Relaxed structures: LaYAl2O6

In LaYAl2O6, every Y atom was replaced by Sc or Bi. Each began in the structure of LaYAl2O6, and the atoms and the lattice relaxed within its symmetry.

LaYAl2O6 (I-42m), unstable to distortion according to a learned potential, relaxed in PBEsol (Quantum ESPRESSO):
{"group": "I-42m", "cell": {"a": 5.252, "c": 7.53}, "sites": [["Al", "4d", 0, 0.5, 0.25], ["La", "2a", 0, 0, 0], ["O", "4c", 0, 0.5, 0], ["O", "8i", 0.1997, 0.1997, 0.7381], ["Y", "2b", 0, 0, 0.5]]}

LaYAl2O6 (I-42m), unstable to distortion according to a learned potential, relaxed in revTPSS (VASP):
{"group": "I-42m", "cell": {"a": 5.278, "c": 7.572}, "sites": [["Al", "4d", 0, 0.5, 0.25], ["La", "2a", 0, 0, 0], ["O", "4c", 0, 0.5, 0], ["O", "8i", 0.2033, 0.2033, 0.7387], ["Y", "2b", 0, 0, 0.5]]}

LaScAl2O6 (I-42m), unstable to distortion according to a learned potential, relaxed in revTPSS (VASP):
{"group": "I-42m", "cell": {"a": 5.228, "c": 7.493}, "sites": [["Al", "4d", 0, 0.5, 0.25], ["La", "2a", 0, 0, 0], ["O", "4c", 0, 0.5, 0], ["O", "8i", 0.1894, 0.1894, 0.7264], ["Sc", "2b", 0, 0, 0.5]]}

LaBiAl2O6 (I-42m), unstable to distortion according to a learned potential, relaxed in revTPSS (VASP):
{"group": "I-42m", "cell": {"a": 5.332, "c": 7.631}, "sites": [["Al", "4d", 0, 0.5, 0.25], ["Bi", "2b", 0, 0, 0.5], ["La", "2a", 0, 0, 0], ["O", "4c", 0, 0.5, 0], ["O", "8i", 0.2153, 0.2153, 0.7464]]}
